Relaxed structures: Cu2O

Films of Cu2O with (111) faces were cut to different thicknesses. Each has the bulk's composition, and bare surfaces. The in-plane lattice was held at the bulk's, and all atoms relaxed.

The (111) surface of Cu2O (Pn-3m), 7.3 Å film, relaxed in PBEsol (GPAW):
18
Lattice="6.0086 0 0 -3.0043 5.2036 0 0 0 19.1087" pbc="T T F"
O 3.004 1.735 6.45
Cu 0 3.469 7.071
Cu 1.561 0.901 7.193
Cu 4.448 0.901 7.193
Cu 3.004 3.401 7.193
O 0 0 7.684
O 0 3.469 8.945
Cu 0 0 9.554
Cu 3.004 0 9.554
Cu -1.502 2.602 9.554
Cu 1.502 2.602 9.554
O 3.004 1.735 10.163
O 0 0 11.425
Cu 0 1.802 11.915
Cu -1.443 4.302 11.915
Cu 1.443 4.302 11.915
Cu 3.004 1.735 12.037
O 0 3.469 12.659

The (111) surface of Cu2O (Pn-3m), 12.2 Å film, relaxed in PBEsol (GPAW):
30
Lattice="6.0086 0 0 -3.0043 5.2036 0 0 0 23.9956" pbc="T T F"
O 3.004 1.735 6.414
Cu 0 3.469 7.086
Cu 1.562 0.902 7.151
Cu 4.446 0.902 7.151
Cu 3.004 3.4 7.151
O 0 0 7.617
O 0 3.469 8.965
Cu 0 0 9.479
Cu -1.497 2.605 9.579
Cu 1.497 2.605 9.579
Cu 0 5.197 9.579
O 3.004 1.735 10.166
O 0 0 11.335
Cu 0 1.735 11.998
Cu 3.004 1.735 11.998
Cu -1.502 4.336 11.998
Cu 1.502 4.336 11.998
O 0 3.469 12.661
O 3.004 1.735 13.83
Cu 1.497 0.864 14.417
Cu 4.512 0.864 14.417
Cu 3.004 3.476 14.417
Cu 0 3.469 14.516
O 0 0 15.03
O 0 3.469 16.379
Cu 3.004 0.069 16.845
Cu 1.562 2.567 16.845
Cu 4.446 2.567 16.845
Cu 0 0 16.909
O 3.004 1.735 17.582
